Crystal record: SbAuNiSn (P3m1)

SbAuNiSn was modelled from InAuNiSn (P3m1; itself made from NiAuSn2 by substitution) by replacing In by Sb.

VASP relaxed the cell in PBE, with PBE PAW potentials (Ni, Sn_d, Sb, Au), a 450 eV cutoff, Gaussian smearing of 0.1 eV. A copy was also relaxed with the machine-learned potential PET-OMat-S.

Computing times, on virtual CPUs of a shared server
Method | k-points | One run
PBE (VASP) | 11×11×7 | 45 s on 1 CPU
PET-OMat-S | n/a | under 1 s on 1 CPU
One run is the wall time to compute the 4-atom cell from scratch, at fixed geometry with those k-points, plus any analysis of its bands, orbitals and charges, which differs between methods.

The properties listed below are for a state with no moment on Ni. The plasma energy is the unscreened one, from the bands' slopes on the Fermi surface, which was sampled on a fine grid of its own, and not on the k-mesh. It is not the plasmon's energy, which is shifted by transitions between bands. Among metals that have been measured, Drude fits to optical data mostly come within 10% of such values for simple and noble metals. They are up to about 40% lower for transition metals and their compounds, and lower still for strongly correlated ones. The mean over directions is a root mean square. Spin-orbit coupling can matter with Au: in tests on metals with 5d elements, it lowered the plasma energy by 5% typically and 17% at most. The product ρλ of resistivity and mean free path follows from the Fermi surface alone, which was sampled on a fine grid of its own, and not on the k-mesh. It assumes one mean free path λ for all electrons, and gives neither ρ nor λ by itself. The smaller it is, the less resistivity a thin film's or wire's surfaces add. As a guide to real films it is rough: among metals that have been measured, fits to resistivity against thickness match it for some, and are larger for most, at times tenfold. The mean over directions is a harmonic one, and can be far from the value in any one direction: here the values in the basal plane and along c differ by a factor of up to 1.7. Spin-orbit coupling can matter with Au: in tests on W and Pt, it raised ρλ by 10 to 25%.

data_SbAuNiSn
_symmetry_space_group_name_H-M 'P3m1'
_symmetry_Int_Tables_number 156
_cell_length_a 4.183
_cell_length_b 4.183
_cell_length_c 5.416
_cell_angle_alpha 90
_cell_angle_beta 90
_cell_angle_gamma 120
loop_
_atom_site_label
_atom_site_fract_x
_atom_site_fract_y
_atom_site_fract_z
Ni1 0 0 0.0043
Sb1 0.3333 0.6667 0.2038
Sn1 0.6667 0.3333 0.7882
Au1 0 0 0.5037

Method | Formation energy (eV/atom) | Volume per atom (Å³) | Drude plasma energy (mean over directions), in eV | Resistivity times mean free path, ρλ (mean over directions), in 10⁻¹⁶ Ω m²
PBE | −0.208 | 20.52 | 5.86 | 11.5
PET-OMat-S | −0.215 | 20.45 | n/a | n/a

It has no band gap in PBE.

At 0 K, PBE finds no imaginary vibration at the zone centre.